Relaxed structures: Si2CGe

Shear strain was applied to Si2CGe between [001] and [010]. The strain is the decrease of the right angle between them, in hundredths of a radian. Indices refer to the conventional cell of the ordered crystal (Pmn21). Only the atoms relaxed in the strained cells.

Si2CGe (Pmn21), +1.2% shear strain between [001] and [010], relaxed in PBEsol (VASP):
{"group": "Pm", "cell": {"a": 4.867, "b": 3.381, "c": 7.146, "beta": 90.69}, "sites": [["C", "1a", 0.9953, 0, 0.907], ["C", "1b", 0.496, 0.5, 0.0936], ["Ge", "1a", 0.9876, 0, 0.3637], ["Ge", "1b", 0.4852, 0.5, 0.6374], ["Si", "1a", 0.7084, 0, 0.0904], ["Si", "1a", 0.8094, 0, 0.6707], ["Si", "1b", 0.207, 0.5, 0.9092], ["Si", "1b", 0.3111, 0.5, 0.328]]}

Si2CGe (Pmn21), +2.4% shear strain between [001] and [010], relaxed in PBEsol (VASP):
{"group": "Pm", "cell": {"a": 4.867, "b": 3.381, "c": 7.147, "beta": 91.38}, "sites": [["C", "1a", 0.9949, 0, 0.9073], ["C", "1b", 0.4965, 0.5, 0.0938], ["Ge", "1a", 0.9889, 0, 0.3643], ["Ge", "1b", 0.484, 0.5, 0.6379], ["Si", "1a", 0.709, 0, 0.0902], ["Si", "1a", 0.8087, 0, 0.6701], ["Si", "1b", 0.2062, 0.5, 0.909], ["Si", "1b", 0.3119, 0.5, 0.3273]]}

Si2CGe (Pmn21), +3.6% shear strain between [001] and [010], relaxed in PBEsol (VASP):
{"group": "Pm", "cell": {"a": 4.867, "b": 3.381, "c": 7.147, "beta": 92.06}, "sites": [["C", "1a", 0.9945, 0, 0.9077], ["C", "1b", 0.4969, 0.5, 0.0941], ["Ge", "1a", 0.9901, 0, 0.3649], ["Ge", "1b", 0.4827, 0.5, 0.6385], ["Si", "1a", 0.7096, 0, 0.0899], ["Si", "1a", 0.808, 0, 0.6694], ["Si", "1b", 0.2053, 0.5, 0.9089], ["Si", "1b", 0.3129, 0.5, 0.3266]]}
